Relaxed structures: BeHgZn2Te4

Biaxial strain was applied to BeHgZn2Te4 in the (001) plane. Positive strain is tensile. Indices refer to the conventional cell of the ordered crystal (Pm). The atoms and the rest of the lattice relaxed, so that the only stress is the imposed one.

BeHgZn2Te4 (Pm), +1.5% biaxial strain in the (001) plane, relaxed in PBEsol (VASP):
{"group": "Pm", "cell": {"a": 7.153, "b": 4.332, "c": 7.337, "beta": 90.03}, "sites": [["Be", "1b", 0.0014, 0.5, 0.8306], ["Hg", "1b", 0.4907, 0.5, 0.1561], ["Te", "1a", 0.1228, 0, 0.6859], ["Te", "1a", 0.6325, 0, 0.3473], ["Te", "1b", 0.101, 0.5, 0.1525], ["Te", "1b", 0.6544, 0.5, 0.8125], ["Zn", "1a", 0.0007, 0, 0.3397], ["Zn", "1a", 0.4965, 0, 0.6754]]}

BeHgZn2Te4 (Pm), +3% biaxial strain in the (001) plane, relaxed in PBEsol (VASP):
{"group": "Pm", "cell": {"a": 7.257, "b": 4.396, "c": 7.258, "beta": 90.06}, "sites": [["Be", "1b", 0.8314, 0.5, 0.0007], ["Hg", "1b", 0.1569, 0.5, 0.4888], ["Te", "1a", 0.3432, 0, 0.633], ["Te", "1a", 0.6882, 0, 0.1241], ["Te", "1b", 0.1557, 0.5, 0.102], ["Te", "1b", 0.8097, 0.5, 0.6553], ["Zn", "1a", 0.34, 0, 0.999], ["Zn", "1a", 0.6751, 0, 0.4972]]}

BeHgZn2Te4 (Pm), +4.5% biaxial strain in the (001) plane, relaxed in PBEsol (VASP):
{"group": "Pm", "cell": {"a": 7.181, "b": 4.46, "c": 7.364, "beta": 90.1}, "sites": [["Be", "1b", 0.8323, 0.5, 0.9999], ["Hg", "1b", 0.1576, 0.5, 0.4868], ["Te", "1a", 0.3389, 0, 0.6334], ["Te", "1a", 0.6905, 0, 0.1252], ["Te", "1b", 0.1588, 0.5, 0.1026], ["Te", "1b", 0.807, 0.5, 0.656], ["Zn", "1a", 0.3405, 0, 0.9978], ["Zn", "1a", 0.6745, 0, 0.4983]]}

BeHgZn2Te4 (Pm), +4.5% biaxial strain in the (001) plane, other dimensions held, relaxed in PBEsol (VASP):
{"group": "Pm", "cell": {"a": 7.364, "b": 4.46, "c": 7.423, "beta": 90.01}, "sites": [["Be", "1b", 0, 0.5, 0.8324], ["Hg", "1b", 0.4909, 0.5, 0.1583], ["Te", "1a", 0.1232, 0, 0.6857], ["Te", "1a", 0.6322, 0, 0.3441], ["Te", "1b", 0.1028, 0.5, 0.1544], ["Te", "1b", 0.653, 0.5, 0.8126], ["Zn", "1a", 0.4992, 0, 0.6737], ["Zn", "1a", 0.9986, 0, 0.3387]]}
